Relaxed structures: SnSiGeO6

In SnSiGeO6, every Sn atom was replaced by Zr, Hf or W. Each began in the structure of SnSiGeO6, and the atoms and the lattice relaxed within its symmetry.

ZrSiGeO6 (P2), unstable to distortion according to a learned potential, relaxed in LDA (VASP):
{"group": "P2", "cell": {"a": 5.289, "b": 6.101, "c": 5.622, "beta": 117.04}, "sites": [["Ge", "1b", 0, 0.8444, 0.5], ["O", "2e", 0.1829, 0.6824, 0.7782], ["O", "2e", 0.2244, 0.007, 0.4299], ["O", "2e", 0.4277, 0.311, 0.2417], ["Si", "1d", 0.5, 0.1581, 0.5], ["Zr", "1c", 0.5, 0.4966, 0]]}

HfSiGeO6 (P2), unstable to distortion according to a learned potential, relaxed in LDA (VASP):
{"group": "P2", "cell": {"a": 5.292, "b": 6.069, "c": 5.578, "beta": 117.29}, "sites": [["Ge", "1b", 0, 0.8438, 0.5], ["Hf", "1c", 0.5, 0.4968, 0], ["O", "2e", 0.1837, 0.681, 0.7807], ["O", "2e", 0.2243, 0.0069, 0.4295], ["O", "2e", 0.4264, 0.3124, 0.2394], ["Si", "1d", 0.5, 0.1588, 0.5]]}

WSiGeO6 (P2), relaxed in LDA (VASP):
{"group": "P2", "cell": {"a": 4.537, "b": 6.413, "c": 5.164, "beta": 111.5}, "sites": [["Ge", "1b", 0, 0.8505, 0.5], ["O", "2e", 0.193, 0.0071, 0.338], ["O", "2e", 0.2879, 0.6983, 0.7402], ["O", "2e", 0.4225, 0.2941, 0.7265], ["Si", "1d", 0.5, 0.1518, 0.5], ["W", "1c", 0.5, 0.4987, 0]]}
